Relaxed structures: CdMn2Te3

A uniaxial stress strained CdMn2Te3 along [0001]. Positive strain is tensile. Indices refer to the conventional cell of the ordered crystal (P-6m2). The atoms and the rest of the lattice relaxed, so that the only stress is the imposed one.

CdMn2Te3 (P3m1), -2% uniaxial strain along [0001], spin-polarized, relaxed in PBE (VASP):
{"group": "P3m1", "cell": {"a": 4.218, "c": 19.75}, "sites": [["Cd", "1a", 0, 0, 0.0908], ["Cd", "1a", 0, 0, 0.9091], ["Mn", "1a", 0, 0, 0.2641], ["Mn", "1a", 0, 0, 0.4218], ["Mn", "1a", 0, 0, 0.5784], ["Mn", "1a", 0, 0, 0.7359], ["Te", "1b", "1/3", "2/3", 0.1853], ["Te", "1b", "1/3", "2/3", 0.5001], ["Te", "1b", "1/3", "2/3", 0.8146], ["Te", "1c", "2/3", "1/3", 0.3432], ["Te", "1c", "2/3", "1/3", 0.6568], ["Te", "1c", "2/3", "1/3", 0]]}

CdMn2Te3 (P3m1), -1% uniaxial strain along [0001], spin-polarized, relaxed in PBE (VASP):
{"group": "P3m1", "cell": {"a": 4.203, "c": 19.951}, "sites": [["Cd", "1a", 0, 0, 0.0908], ["Cd", "1a", 0, 0, 0.9093], ["Mn", "1a", 0, 0, 0.2642], ["Mn", "1a", 0, 0, 0.4217], ["Mn", "1a", 0, 0, 0.5782], ["Mn", "1a", 0, 0, 0.7358], ["Te", "1b", "1/3", "2/3", 0.1855], ["Te", "1b", "1/3", "2/3", 0.4999], ["Te", "1b", "1/3", "2/3", 0.8146], ["Te", "1c", "2/3", "1/3", 0], ["Te", "1c", "2/3", "1/3", 0.3431], ["Te", "1c", "2/3", "1/3", 0.6568]]}

CdMn2Te3 (P3m1), +1% uniaxial strain along [0001], spin-polarized, relaxed in PBE (VASP):
{"group": "P-6m2", "cell": {"a": 4.174, "c": 20.355}, "sites": [["Cd", "2g", 0, 0, 0.0903], ["Mn", "2g", 0, 0, 0.2638], ["Mn", "2g", 0, 0, 0.4217], ["Te", "1d", "1/3", "2/3", 0.5], ["Te", "1e", "2/3", "1/3", 0], ["Te", "2h", "1/3", "2/3", 0.1855], ["Te", "2i", "2/3", "1/3", 0.3429]]}

CdMn2Te3 (P3m1), +2% uniaxial strain along [0001], spin-polarized, relaxed in PBE (VASP):
{"group": "P3m1", "cell": {"a": 4.16, "c": 20.556}, "sites": [["Cd", "1a", 0, 0, 0.0901], ["Cd", "1a", 0, 0, 0.9099], ["Mn", "1a", 0, 0, 0.2638], ["Mn", "1a", 0, 0, 0.4217], ["Mn", "1a", 0, 0, 0.5783], ["Mn", "1a", 0, 0, 0.7362], ["Te", "1b", "1/3", "2/3", 0.1857], ["Te", "1b", "1/3", "2/3", 0.5], ["Te", "1b", "1/3", "2/3", 0.8142], ["Te", "1c", "2/3", "1/3", 0], ["Te", "1c", "2/3", "1/3", 0.343], ["Te", "1c", "2/3", "1/3", 0.657]]}

CdMn2Te3 (P3m1), +2% uniaxial strain along [0001], other dimensions held, spin-polarized, relaxed in PBE (VASP):
{"group": "P-6m2", "cell": {"a": 4.188, "c": 20.556}, "sites": [["Cd", "2g", 0, 0, 0.0901], ["Mn", "2g", 0, 0, 0.2636], ["Mn", "2g", 0, 0, 0.4216], ["Te", "1d", "1/3", "2/3", 0.5], ["Te", "1e", "2/3", "1/3", 0], ["Te", "2h", "1/3", "2/3", 0.1855], ["Te", "2i", "2/3", "1/3", 0.3429]]}
